Relaxed structures: Ti2HfCN2

The amount of Bi in strained Ti2HfCN2 was varied, by putting it in place of one Ti atom in cells of 30 and 12 atoms. In each cell the atoms and the lattice normal to the strained plane relaxed.

Ti2HfCN2 (Immm), under -0.8% of biaxial strain in the (100) plane (on the ordered crystal's own axes), relaxed in PBEsol (VASP):
{"group": "Immm", "cell": {"a": 3.08, "b": 4.355, "c": 9.097}, "sites": [["C", "2d", 0, 0.5, 0], ["Hf", "2a", 0, 0, 0], ["N", "4j", 0, 0.5, 0.3292], ["Ti", "4i", 0, 0, 0.336]]}

Bi substituting for Ti in Ti2HfCN2 (Immm), under -0.8% of biaxial strain in the (100) plane (on the ordered crystal's own axes), 10% Bi, relaxed in PBEsol (VASP):
30
Lattice="-4.5484 -2.1737 -4.7334 -4.5484 2.1737 4.7334 0 4.3608 -6.3174" pbc="T T T"
Hf -4.551 2.184 -7.894
N -6.088 2.201 -6.315
N -3.075 2.171 -6.178
N -7.624 4.371 -4.876
C -4.467 4.367 -4.838
C -4.559 0.004 -4.735
Ti -7.601 2.124 -4.725
Hf -4.573 2.167 -4.723
Ti -1.498 2.192 -4.667
N -1.54 4.342 -4.74
Ti -3.089 0.042 -3.204
C -9.082 2.191 -3.153
N -3.009 2.188 -3.151
Bi -6.041 4.358 -3.161
Ti -2.965 4.358 -3.161
Ti -6.037 -0.056 -3.143
N -6.106 2.027 -3.122
N -7.558 -0.006 -1.586
C -4.534 -0.01 -1.584
N -1.557 0.155 -1.615
Hf -4.54 2.151 -1.564
Ti -1.489 2.238 -1.594
Ti -7.637 2.14 -1.533
C -4.467 4.349 -1.483
Ti -6.047 -0.01 -0.07
Hf -0.024 0.014 -0.015
Ti -3.053 0.058 -0.012
N -6.101 2.178 -0.002
N -3.001 2.178 -0.002
Hf -4.54 2.204 1.561

Bi substituting for Ti in Ti2HfCN2 (Immm), under -0.8% of biaxial strain in the (100) plane (on the ordered crystal's own axes), 25% Bi, relaxed in PBEsol (VASP):
12
Lattice="4.5484 2.18 1.6478 4.5484 -2.18 -1.6478 0 4.3508 -3.2815" pbc="T T T"
N 3.014 2.037 -3.321
N 6.002 2.182 -3.154
C 4.629 -0.011 -1.737
Ti 1.481 2.175 -1.641
Hf 4.519 2.175 -1.641
Ti 7.593 2.175 -1.641
C 4.629 4.362 -1.545
N 6.002 2.169 -0.128
Hf 0.015 0 0
Bi 3.063 0 0
Ti 6.071 0 0
N 3.014 2.314 0.04
